Relaxed structures: YAuSn

The amount of Cd in YAuSn was varied, by putting it in place of one Au atom in cells of 36, 18 and 12 atoms. In each cell the atoms and the lattice relaxed.

Cd substituting for Au in YAuSn (P63mc), 8.33% Cd, relaxed in r2SCAN (VASP):
{"group": "P31m", "cell": {"a": 8.126, "c": 14.906}, "sites": [["Au", "1a", 0, 0, 0.0381], ["Au", "2b", "1/3", "2/3", 0.038], ["Au", "2b", "1/3", "2/3", 0.5397], ["Au", "3c", 0, 0.3327, 0.2864], ["Au", "3c", 0, 0.3329, 0.7877], ["Cd", "1a", 0, 0, 0.5251], ["Sn", "1a", 0, 0, 0.2363], ["Sn", "1a", 0, 0, 0.7351], ["Sn", "2b", "1/3", "2/3", 0.2363], ["Sn", "2b", "1/3", "2/3", 0.738], ["Sn", "3c", 0, 0.333, 0.9861], ["Sn", "3c", 0, 0.3393, 0.4859], ["Y", "3c", 0, 0.6629, 0.6251], ["Y", "3c", 0, 0.6652, 0.371], ["Y", "3c", 0, 0.6662, 0.8735], ["Y", "3c", 0, 0.6666, 0.1226]]}

Cd substituting for Au in YAuSn (P63mc), 8.33% Cd, relaxed in PBEsol (VASP):
{"group": "P31m", "cell": {"a": 8.072, "c": 14.595}, "sites": [["Au", "1a", 0, 0, 0.0364], ["Au", "2b", "1/3", "2/3", 0.0363], ["Au", "2b", "1/3", "2/3", 0.5382], ["Au", "3c", 0, 0.3328, 0.786], ["Au", "3c", 0, 0.3331, 0.2851], ["Cd", "1a", 0, 0, 0.5239], ["Sn", "1a", 0, 0, 0.2372], ["Sn", "1a", 0, 0, 0.7363], ["Sn", "2b", "1/3", "2/3", 0.2369], ["Sn", "2b", "1/3", "2/3", 0.7386], ["Sn", "3c", 0, 0.333, 0.9869], ["Sn", "3c", 0, 0.3394, 0.4866], ["Y", "3c", 0, 0.6637, 0.6259], ["Y", "3c", 0, 0.6656, 0.3718], ["Y", "3c", 0, 0.6662, 0.8743], ["Y", "3c", 0, 0.6667, 0.1233]]}

Cd substituting for Au in YAuSn (P63mc), 16.7% Cd, relaxed in r2SCAN (VASP):
18
Lattice="7.0683 -4.0809 0 0 -8.1618 0 -2.3561 4.0809 -7.4255" pbc="T T T"
Cd 2.356 -6.801 -7.055
Au 0 -2.721 -6.82
Au 4.712 -2.721 -6.832
Y 4.736 -8.182 -5.573
Y 2.361 -4.05 -5.573
Y -0.029 -0.011 -5.573
Sn 2.356 -6.801 -3.926
Sn 0 -2.721 -3.878
Sn 4.712 -2.721 -3.872
Au 0.003 -5.446 -3.171
Au 4.707 -5.442 -3.171
Au 2.358 -1.355 -3.171
Y 4.718 -8.154 -1.907
Y 2.347 -4.08 -1.907
Y 0.003 -0.009 -1.907
Sn 4.708 -5.493 -0.203
Sn 0.047 -5.419 -0.203
Sn 2.313 -1.33 -0.203

Cd substituting for Au in YAuSn (P63mc), 16.7% Cd, relaxed in PBEsol (VASP):
18
Lattice="7.0174 -4.0515 0 0 -8.103 0 -2.3391 4.0515 -7.2706" pbc="T T T"
Cd 2.339 -6.752 -6.928
Au 0 -2.701 -6.704
Au 4.678 -2.701 -6.714
Y 4.696 -8.119 -5.444
Y 2.344 -4.028 -5.444
Y -0.023 -0.008 -5.444
Sn 2.339 -6.752 -3.829
Sn 0 -2.701 -3.79
Sn 4.678 -2.701 -3.782
Au 0.005 -5.405 -3.128
Au 4.673 -5.405 -3.128
Au 2.339 -1.345 -3.128
Y 4.684 -8.098 -1.853
Y 2.332 -4.049 -1.853
Y 0.002 -0.007 -1.853
Sn 4.674 -5.454 -0.189
Sn 0.047 -5.38 -0.189
Sn 2.296 -1.321 -0.189

Cd substituting for Au in YAuSn (P63mc), 25% Cd, relaxed in r2SCAN (VASP):
12
Lattice="-2.3621 4.0914 0 4.7243 0 0 0 0 -14.811" pbc="T T T"
Au 2.362 1.364 -14.222
Y 0 0 -12.98
Sn 2.362 1.364 -11.282
Au 0 2.728 -10.609
Y 0 0 -9.333
Sn 0 2.728 -7.587
Cd 2.362 1.364 -7.045
Y 0 0 -5.493
Sn 2.362 1.364 -3.881
Au 0 2.728 -3.133
Y 0 0 -1.855
Sn 0 2.728 -0.192

Cd substituting for Au in YAuSn (P63mc), 25% Cd, relaxed in PBEsol (VASP):
12
Lattice="-2.3459 4.0631 0 4.6917 0 0 0 0 -14.4896" pbc="T T T"
Au 2.346 1.354 -13.945
Y 0 0 -12.692
Sn 2.346 1.354 -11.025
Au 0 2.709 -10.396
Y 0 0 -9.117
Sn 0 2.709 -7.421
Cd 2.346 1.354 -6.896
Y 0 0 -5.361
Sn 2.346 1.354 -3.779
Au 0 2.709 -3.099
Y 0 0 -1.803
Sn 0 2.709 -0.177
